Relaxed structures: TaCr2

Biaxial strain was applied to TaCr2 in the (11-20) plane. Positive strain is tensile. The atoms and the rest of the lattice relaxed, so that the only stress is the imposed one.

TaCr2 (P63/mmc), relaxed in PBE (VASP):
{"group": "P6_3/mmc", "cell": {"a": 4.89, "c": 8.043}, "sites": [["Cr", "2a", 0, 0, 0], ["Cr", "6h", 0.1699, 0.3399, 0.75], ["Ta", "4f", "1/3", "2/3", 0.0601]]}

TaCr2 (P63/mmc), -1.2% biaxial strain in the (11-20) plane, relaxed in PBE (VASP):
{"group": "Cmcm", "cell": {"a": 4.95, "b": 8.369, "c": 7.947}, "sites": [["Cr", "4a", 0, 0, 0], ["Cr", "4c", 0, 0.1704, 0.25], ["Cr", "8g", 0.2452, 0.4155, 0.25], ["Ta", "8f", 0, 0.3327, 0.5602]]}

TaCr2 (P63/mmc), +1.2% biaxial strain in the (11-20) plane, relaxed in PBE (VASP):
{"group": "Cmcm", "cell": {"a": 4.833, "b": 8.572, "c": 8.14}, "sites": [["Cr", "4a", 0, 0, 0], ["Cr", "4c", 0, 0.1698, 0.75], ["Cr", "8g", 0.2453, 0.4146, 0.75], ["Ta", "8f", 0, 0.3341, 0.0602]]}

TaCr2 (P63/mmc), +2.4% biaxial strain in the (11-20) plane, relaxed in PBE (VASP):
{"group": "Cmcm", "cell": {"a": 4.776, "b": 8.674, "c": 8.237}, "sites": [["Cr", "4a", 0, 0, 0], ["Cr", "4c", 0, 0.1699, 0.75], ["Cr", "8g", 0.2458, 0.4143, 0.75], ["Ta", "8f", 0, 0.3349, 0.0606]]}

TaCr2 (P63/mmc), +2.4% biaxial strain in the (11-20) plane, other dimensions held, relaxed in PBE (VASP):
{"group": "Cmcm", "cell": {"a": 4.89, "b": 8.674, "c": 8.237}, "sites": [["Cr", "4a", 0, 0, 0], ["Cr", "4c", 0, 0.1699, 0.75], ["Cr", "8g", 0.2453, 0.4147, 0.75], ["Ta", "8f", 0, 0.3341, 0.0602]]}
